Relaxed structures: InVO3

In InVO3, every V atom was replaced by P, Nb or Ta. Each began in the structure of InVO3, and the atoms and the lattice relaxed within its symmetry.

InNbO3 (R32), relaxed in PBE:
{"group": "R32", "cell": {"a": 6.024, "c": 14.439}, "sites": [["In", "6c", 0, 0, 0.3877], ["Nb", "6c", 0, 0, 0.1029], ["O", "9d", 0, 0.2396, 0], ["O", "9e", 0, 0.5385, 0.5]]}

InNbO3 (R32), held on the lattice of InVO3, relaxed in PBE:
{"group": "R32", "cell": {"a": 5.364, "c": 14.071}, "sites": [["In", "6c", 0, 0, 0.405], ["Nb", "6c", 0, 0, 0.0955], ["O", "9d", 0, 0.3043, 0], ["O", "9e", 0, 0.5852, 0.5]]}
